Cu2TlAlSe4 (Ama2)

Cu2TlAlSe4 was built from Cu2TlAlSe4 (I-42m) by rearranging the Al and Cu atoms into a pattern of space group Ama2.

The geometry is from r2SCAN (VASP, 500 eV cutoff) under symmetry constraints. Values from PBEsol (VASP) and the machine-learned potential MACE-MPA-0 follow a separate relaxation.

Computing times, on virtual CPUs of a shared Intel Xeon server
Method | k-points | One run
r2SCAN (VASP) | 5×5×4 | not given
r2SCAN (GPAW) | 5×5×4 | 22 min on 8 CPUs
PBEsol (VASP) | 5×5×4 | not given
B1WC (VASP) | 3×3×2 | not given
MACE-MPA-0 | n/a | under 1 s on 1 CPU
One run is the wall time to compute the 16-atom cell from scratch, at fixed geometry with those k-points, plus any analysis of its bands, orbitals and charges, which differs between methods.

The crystal is orthorhombic (Ama2). Its primitive cell in POSCAR format:
Cu2TlAlSe4
1.0
-2.8569 2.8569 5.8156
2.8569 -2.8569 5.8156
5.7125 5.7125 0
Cu Al Se Tl
4 2 8 2
Direct
0.519 0.4854 0
0.9854 0.019 0.5
0.5035 0.0035 0.75
0.5035 0.0035 0.25
0.9966 0.4966 0.25
0.9966 0.4966 0.75
0.1359 0.6067 0
0.6381 0.0713 0.5
0.1362 0.1351 0.2718
0.6351 0.6362 0.7718
0.5713 0.1381 0
0.1067 0.6359 0.5
0.6351 0.6362 0.2282
0.1362 0.1351 0.7282
0.9612 0.0398 0
0.5398 0.4612 0.5

Al has 4 Se at 2.41 to 2.49 Å; Tl has 4 Se at 2.60 to 2.88 Å; Cu has 4 Se at 2.35 to 2.54 Å.

Property | Method and value
Formation energy (eV/atom) | r2SCAN gives −0.490, PBEsol gives −0.370, MACE-MPA-0 gives −0.406
Volume per atom (Å³) | r2SCAN gives 23.73, PBEsol gives 23.30, MACE-MPA-0 gives 24.39
Bulk modulus (GPa) | MACE-MPA-0 gives 47

It has no band gap in r2SCAN.

At 0 K, MACE-MPA-0 finds no imaginary vibration at the zone centre. In r2SCAN another ordering, of space group Fmm2, lies 35 meV/atom lower.